Relaxed structures: TiMo3Co8

In TiMo3Co8, every Mo atom was replaced by Ta or W. Each began in the structure of TiMo3Co8, and the atoms and the lattice relaxed within its symmetry.

TiMo3Co8 (P-4m2), spin-polarized, relaxed in r2SCAN (GPAW) (doubtful):
{"group": "P-4m2", "cell": {"a": 4.732, "c": 6.684}, "sites": [["Co", "4j", 0, 0.2509, 0.3751], ["Co", "4k", 0.2503, 0.5, 0.1254], ["Mo", "1a", 0, 0, 0], ["Mo", "2g", 0, 0.5, 0.7576], ["Ti", "1c", 0.5, 0.5, 0.5]]}

TiTa3Co8 (P-4m2), held on the lattice of TiMo3Co8, spin-polarized, relaxed in PBEsol (GPAW):
{"group": "P-4m2", "cell": {"a": 4.636, "c": 6.547}, "sites": [["Co", "4j", 0, 0.2509, 0.375], ["Co", "4k", 0.2501, 0.5, 0.1254], ["Ta", "1a", 0, 0, 0], ["Ta", "2g", 0, 0.5, 0.7444], ["Ti", "1c", 0.5, 0.5, 0.5]]}
